Relaxed structures: TaC

Films of TaC with (001) faces were cut to different thicknesses. Each has the bulk's composition, and bare surfaces. The in-plane lattice was held at the bulk's, and all atoms relaxed.

The (001) surface of TaC (Fm-3m), 4.5 Å film, relaxed in PBE (Quantum ESPRESSO):
4
Lattice="3.1639 0 0 0 3.1639 0 0 0 15.2392" pbc="T T F"
C 0 0 6.476
Ta 1.582 1.582 6.606
Ta 0 0 8.633
C 1.582 1.582 8.764

The (001) surface of TaC (Fm-3m), 9.0 Å film, relaxed in PBE (Quantum ESPRESSO):
8
Lattice="3.1639 0 0 0 3.1639 0 0 0 19.7177" pbc="T T F"
C 0 0 6.448
Ta 1.582 1.582 6.641
C 1.582 1.582 8.689
Ta 0 0 8.818
Ta 1.582 1.582 10.9
C 0 0 11.029
Ta 0 0 13.076
C 1.582 1.582 13.27

The (001) surface of TaC (Fm-3m), 13.4 Å film, relaxed in PBE (Quantum ESPRESSO):
12
Lattice="3.1639 0 0 0 3.1639 0 0 0 24.1962" pbc="T T F"
C 0 0 6.435
Ta 1.582 1.582 6.638
C 1.582 1.582 8.717
Ta 0 0 8.777
Ta 1.582 1.582 10.941
C 0 0 11.008
C 1.582 1.582 13.188
Ta 0 0 13.255
Ta 1.582 1.582 15.419
C 0 0 15.479
Ta 0 0 17.558
C 1.582 1.582 17.761

The (001) surface of TaC (Fm-3m), 17.9 Å film, relaxed in PBE (Quantum ESPRESSO):
16
Lattice="3.1639 0 0 0 3.1639 0 0 0 28.6746" pbc="T T F"
C 0 0 6.423
Ta 1.582 1.582 6.623
Ta 0 0 8.749
C 1.582 1.582 8.723
C 0 0 10.982
Ta 1.582 1.582 10.96
Ta 0 0 13.244
C 1.582 1.582 13.194
Ta 1.582 1.582 15.431
C 0 0 15.481
Ta 0 0 17.714
C 1.582 1.582 17.693
Ta 1.582 1.582 19.926
C 0 0 19.952
Ta 0 0 22.052
C 1.582 1.582 22.252
